Relaxed structures: Sn2Se3

One point defect at a time was put into Sn2Se3: Se vacancy (3-fold site); Sn vacancy; Sn interstitial. The perfect cell has 35 atoms. Its lattice was held, and the atoms relaxed.

A neutral Se vacancy (3-fold site) in Sn2Se3 (R-3m), 35-atom cell, relaxed in r2SCAN+D3(BJ):
{"group": "R3", "cell": {"a": 10.551, "c": 28.294}, "sites": [["Se", "3a", 0, 0, 0.2134], ["Se", "3a", 0, 0, 0.9991], ["Se", "9b", 0.035, 0.2301, 0.4488], ["Se", "9b", 0.0468, 0.2335, 0.8825], ["Se", "9b", 0.052, 0.2481, 0.6646], ["Se", "9b", 0.1246, 0.7019, 0.003], ["Se", "9b", 0.1388, 0.7124, 0.2177], ["Se", "9b", 0.1472, 0.7128, 0.7814], ["Sn", "3a", 0, 0, 0.3968], ["Sn", "3a", 0, 0, 0.6037], ["Sn", "9b", 0.0442, 0.2337, 0.2678], ["Sn", "9b", 0.0485, 0.2388, 0.0627], ["Sn", "9b", 0.1441, 0.716, 0.6025], ["Sn", "9b", 0.155, 0.7117, 0.402]]}

A neutral Se vacancy (3-fold site) in Sn2Se3 (R-3m), 35-atom cell, relaxed in rVV10:
{"group": "R3", "cell": {"a": 10.866, "c": 27.882}, "sites": [["Se", "3a", 0, 0, 0.2095], ["Se", "3a", 0, 0, 0.9997], ["Se", "9b", 0.0391, 0.2334, 0.4546], ["Se", "9b", 0.0471, 0.2321, 0.8775], ["Se", "9b", 0.0517, 0.2466, 0.6646], ["Se", "9b", 0.1252, 0.7017, 0.0037], ["Se", "9b", 0.1387, 0.7113, 0.2125], ["Se", "9b", 0.1458, 0.7136, 0.7871], ["Sn", "3a", 0, 0, 0.4011], ["Sn", "3a", 0, 0, 0.6005], ["Sn", "9b", 0.0462, 0.2364, 0.2649], ["Sn", "9b", 0.0487, 0.2389, 0.0666], ["Sn", "9b", 0.1448, 0.7161, 0.5996], ["Sn", "9b", 0.1502, 0.7124, 0.4027]]}

A neutral Sn vacancy in Sn2Se3 (R-3m), 35-atom cell, relaxed in r2SCAN+D3(BJ):
{"group": "R3", "cell": {"a": 10.551, "c": 28.294}, "sites": [["Se", "3a", 0, 0, 0.353], ["Se", "3a", 0, 0, 0.5733], ["Se", "3a", 0, 0, 0.7914], ["Se", "9b", 0.0434, 0.2373, 0.4576], ["Se", "9b", 0.046, 0.2381, 0.0195], ["Se", "9b", 0.0468, 0.2369, 0.2407], ["Se", "9b", 0.1404, 0.7129, 0.7906], ["Se", "9b", 0.1433, 0.7154, 0.5742], ["Se", "9b", 0.1446, 0.7148, 0.3527], ["Sn", "3a", 0, 0, 0.9684], ["Sn", "9b", 0.0419, 0.2362, 0.633], ["Sn", "9b", 0.059, 0.2472, 0.8391], ["Sn", "9b", 0.1349, 0.7153, 0.1729], ["Sn", "9b", 0.1421, 0.7132, 0.9673]]}

A neutral Sn vacancy in Sn2Se3 (R-3m), 35-atom cell, relaxed in rVV10:
{"group": "R3", "cell": {"a": 10.866, "c": 27.882}, "sites": [["Se", "3a", 0, 0, 0.3585], ["Se", "3a", 0, 0, 0.5728], ["Se", "3a", 0, 0, 0.7864], ["Se", "9b", 0.0442, 0.2378, 0.4525], ["Se", "9b", 0.0463, 0.2375, 0.0249], ["Se", "9b", 0.0468, 0.2378, 0.2399], ["Se", "9b", 0.1412, 0.7122, 0.7849], ["Se", "9b", 0.1436, 0.7157, 0.5733], ["Se", "9b", 0.1451, 0.7147, 0.358], ["Sn", "3a", 0, 0, 0.9716], ["Sn", "9b", 0.0407, 0.2362, 0.6358], ["Sn", "9b", 0.0596, 0.248, 0.8365], ["Sn", "9b", 0.1357, 0.7164, 0.1702], ["Sn", "9b", 0.142, 0.7131, 0.9705]]}

A neutral Sn interstitial in Sn2Se3 (R-3m), 35-atom cell, relaxed in r2SCAN+D3(BJ):
{"group": "R-3", "cell": {"a": 10.551, "c": 28.294}, "sites": [["Se", "3a", 0, 0, 0], ["Se", "6c", 0, 0, 0.2153], ["Se", "18f", 0.0455, 0.2422, 0.6684], ["Se", "18f", 0.0496, 0.236, 0.4459], ["Se", "18f", 0.0501, 0.2374, 0.8806], ["Sn", "3b", 0, 0, 0.5], ["Sn", "6c", 0, 0, 0.3831], ["Sn", "18f", 0.035, 0.2318, 0.2689], ["Sn", "18f", 0.0525, 0.2334, 0.0649]]}

A neutral Sn interstitial in Sn2Se3 (R-3m), 35-atom cell, relaxed in rVV10:
{"group": "R-3", "cell": {"a": 10.866, "c": 27.882}, "sites": [["Se", "3a", 0, 0, 0], ["Se", "6c", 0, 0, 0.2113], ["Se", "18f", 0.0458, 0.2445, 0.6686], ["Se", "18f", 0.0485, 0.2373, 0.8753], ["Se", "18f", 0.0507, 0.2411, 0.449], ["Sn", "3b", 0, 0, 0.5], ["Sn", "6c", 0, 0, 0.3825], ["Sn", "18f", 0.0335, 0.2319, 0.2663], ["Sn", "18f", 0.0518, 0.2321, 0.068]]}
